Relaxed structures: Sr6SiGeO2

The Si and Ge atoms of Sr6SiGeO2 were arranged in different patterns on the sites that they share. All patterns used one cell of 20 atoms with 4 of these sites, and the atoms and the lattice relaxed.

Sr6SiGeO2 (Pmma), Pmma order with 33% unlike pairs, relaxed in PBE (VASP):
{"group": "Pmma", "cell": {"a": 7.161, "b": 10.17, "c": 7.201}, "sites": [["Ge", "2f", 0.25, 0.5, 0.2568], ["O", "4k", 0.25, 0.2494, 0.75], ["Si", "2e", 0.25, 0, 0.2438], ["Sr", "2e", 0.25, 0, 0.6812], ["Sr", "2f", 0.25, 0.5, 0.8178], ["Sr", "4g", 0, 0.2133, 0], ["Sr", "4h", 0, 0.2849, 0.5]]}
